Relaxed structures: In4P2AsSb

In In4P2AsSb, every In atom was replaced by B or Al. Each began in the structure of In4P2AsSb, and the atoms and the lattice relaxed within its symmetry.

In4P2AsSb (R3m), relaxed in r2SCAN:
{"group": "R3m", "cell": {"a": 4.323, "c": 42.534}, "sites": [["As", "3a", 0, 0, 0.0624], ["In", "3a", 0, 0, 0.0002], ["In", "3a", 0, 0, 0.2553], ["In", "3a", 0, 0, 0.4952], ["In", "3a", 0, 0, 0.7498], ["P", "3a", 0, 0, 0.3152], ["P", "3a", 0, 0, 0.8101], ["Sb", "3a", 0, 0, 0.5617]]}

In4P2AsSb (R3m), relaxed in r2SCAN+D4:
{"group": "R3m", "cell": {"a": 4.307, "c": 42.389}, "sites": [["As", "3a", 0, 0, 0.9376], ["In", "3a", 0, 0, 0.2502], ["In", "3a", 0, 0, 0.5048], ["In", "3a", 0, 0, 0.7447], ["In", "3a", 0, 0, 0.9998], ["P", "3a", 0, 0, 0.1898], ["P", "3a", 0, 0, 0.6847], ["Sb", "3a", 0, 0, 0.4384]]}

B4P2AsSb (R3m), relaxed in r2SCAN:
{"group": "R3m", "cell": {"a": 3.382, "c": 33.235}, "sites": [["As", "3a", 0, 0, 0.9375], ["B", "3a", 0, 0, 0.0001], ["B", "3a", 0, 0, 0.2498], ["B", "3a", 0, 0, 0.5058], ["B", "3a", 0, 0, 0.7434], ["P", "3a", 0, 0, 0.1909], ["P", "3a", 0, 0, 0.6855], ["Sb", "3a", 0, 0, 0.437]]}

B4P2AsSb (R3m), relaxed in PBEsol:
{"group": "R3m", "cell": {"a": 3.367, "c": 33.107}, "sites": [["As", "3a", 0, 0, 0.9375], ["B", "3a", 0, 0, 0.0002], ["B", "3a", 0, 0, 0.2497], ["B", "3a", 0, 0, 0.5059], ["B", "3a", 0, 0, 0.7433], ["P", "3a", 0, 0, 0.1909], ["P", "3a", 0, 0, 0.6854], ["Sb", "3a", 0, 0, 0.4371]]}

Al4P2AsSb (R3m), relaxed in r2SCAN:
{"group": "R3m", "cell": {"a": 4.027, "c": 39.605}, "sites": [["Al", "3a", 0, 0, 0.0004], ["Al", "3a", 0, 0, 0.2557], ["Al", "3a", 0, 0, 0.4947], ["Al", "3a", 0, 0, 0.7498], ["As", "3a", 0, 0, 0.0625], ["P", "3a", 0, 0, 0.3156], ["P", "3a", 0, 0, 0.8098], ["Sb", "3a", 0, 0, 0.5616]]}

Al4P2AsSb (R3m), relaxed in r2SCAN+D4:
{"group": "R3m", "cell": {"a": 4.013, "c": 39.48}, "sites": [["Al", "3a", 0, 0, 0.2502], ["Al", "3a", 0, 0, 0.5054], ["Al", "3a", 0, 0, 0.7443], ["Al", "3a", 0, 0, 0.9996], ["As", "3a", 0, 0, 0.9375], ["P", "3a", 0, 0, 0.1902], ["P", "3a", 0, 0, 0.6844], ["Sb", "3a", 0, 0, 0.4384]]}
